Os2MgZn4Ga (R-3m)

This crystal was modelled from Os2CdZn4Ga (R-3m; itself made from Fe2CoGa by substitution) by replacing Cd by Mg.

Method
GPAW relaxed the cell in PBE, with GPAW's PBE PAW data sets, plane waves to 550 eV, Gaussian smearing of 0.1 eV. A copy was also relaxed with the machine-learned potential PET-OMAD-S.

Computing times, on virtual CPUs of a shared server
Method | k-points | One run
PBE (GPAW) | 10×10×10 | 3.8 min on 8 CPUs
PET-OMAD-S | n/a | under 1 s on 1 CPU
One run is the wall time to compute the 8-atom cell from scratch, at fixed geometry with those k-points, plus any analysis of its bands, orbitals and charges, which differs between methods.

A machine-learned potential finds that this structure, once disturbed, distorts and gains at least 191 meV per atom. The density of states is a broadened average over interpolated bands, and can be 20% or more from the value at the Fermi level itself.

Structure
The crystal is trigonal, R-3m (No. 166, hexagonal axes), with a = 4.350 Å, c = 21.412 Å. Its sites are Zn 6c (0, 0, 0.3764), 6c (0, 0, 0.1261); Ga 3a (0, 0, 0); Mg 3b (0, 0, 1/2); Os 6c (0, 0, 0.2531).

Properties
Property | Method and value
Formation energy (eV/atom) | PBE gives 0.213, PET-OMAD-S gives 0.222
Volume per atom (Å³) | PBE gives 14.62, PET-OMAD-S gives 14.03
Density of states at E_F (states/eV per atom) | PBE gives 0.40

It has no band gap in PBE, and the states at the Fermi level are mainly Os d.

Stability
At 0 K, PET-OMAD-S finds it unstable against strain. In PBE it is unstable against its elements.